Computed properties of WIr2Ga (P4/mmm)

This crystal was modelled from TaIr2Ga (P4/mmm) by replacing Ta by W.

The DFT code relaxed the cell in PBEsol, with the DFT code's soft PAW datasets, plane waves to 420 eV, Gaussian smearing of 0.1 eV. A copy was also relaxed with the machine-learned potential PET-OMat-S.

Computing times, on virtual CPUs of a shared AMD EPYC server
Method | k-points | One run
PBEsol | 14×14×6 | 28 s on 1 CPU
r2SCAN | 14×14×6 | 42 s on 1 CPU
HSE06 | 11×11×5 | 29 s on 4 CPUs
PET-OMat-S | n/a | under 1 s on 1 CPU
One run is the wall time to compute the 4-atom cell from scratch, at fixed geometry with those k-points, plus any analysis of its bands, orbitals and charges, which differs between methods.

The plasma energy is the unscreened one, from the bands' slopes on the Fermi surface, which was sampled on a fine grid of its own, and not on the k-mesh. It is not the plasmon's energy, which is shifted by transitions between bands. Among metals that have been measured, Drude fits to optical data mostly come within 10% of such values for simple and noble metals. They are up to about 40% lower for transition metals and their compounds, and lower still for strongly correlated ones. The mean over directions is a root mean square. Spin-orbit coupling can matter with Ir and W: in tests on metals with 5d elements, it lowered the plasma energy by 5% typically and 17% at most. The resistivity is only the part that phonons cause in a perfect, ordered crystal, by the Boltzmann equation with harmonic phonons and no thermal expansion. In tests, half of 74 compounds measured 1.1 to 2 times r2SCAN's value, or 1.2 to 2.1 times PBEsol's, in part from their defects. A quarter measured more, carbides often several times as much, and a few about a third less than was computed. Spin-orbit coupling is left out, and can matter with Ir or W: in tests with Ta, W, Re, Ir and Pt, leaving it out put the resistivity 4 to 36% low. The mean over directions is the inverse of the mean conductivity, and is near a polycrystal's value.

Method | Formation energy (eV/atom) | Volume per atom (Å³) | Resistivity from phonons at 300 K (mean over directions), in μΩ cm | Drude plasma energy (mean over directions), in eV
PBEsol | −0.382 | 14.23 | 10.5 | 6.19
PET-OMat-S | −0.369 | 14.74 | n/a | n/a

It has no band gap in PBEsol, and the states at the Fermi level are mainly W d and Ir d. It has none in HSE06 either.

At 0 K, PBEsol finds no imaginary vibration in a supercell of 200 atoms.

The crystal is tetragonal (P4/mmm). Its primitive cell in JSON:
{"lattice_angstrom": [[2.8149, 0.0, 0.0], [0.0, 2.8149, 0.0], [0.0, 0.0, 7.1836]], "species": ["Ga", "W", "Ir", "Ir"], "fractional": [[0.5, 0.5, 0.5], [0.5, 0.5, 0.0], [0.0, 0.0, 0.2587], [0.0, 0.0, 0.7413]]}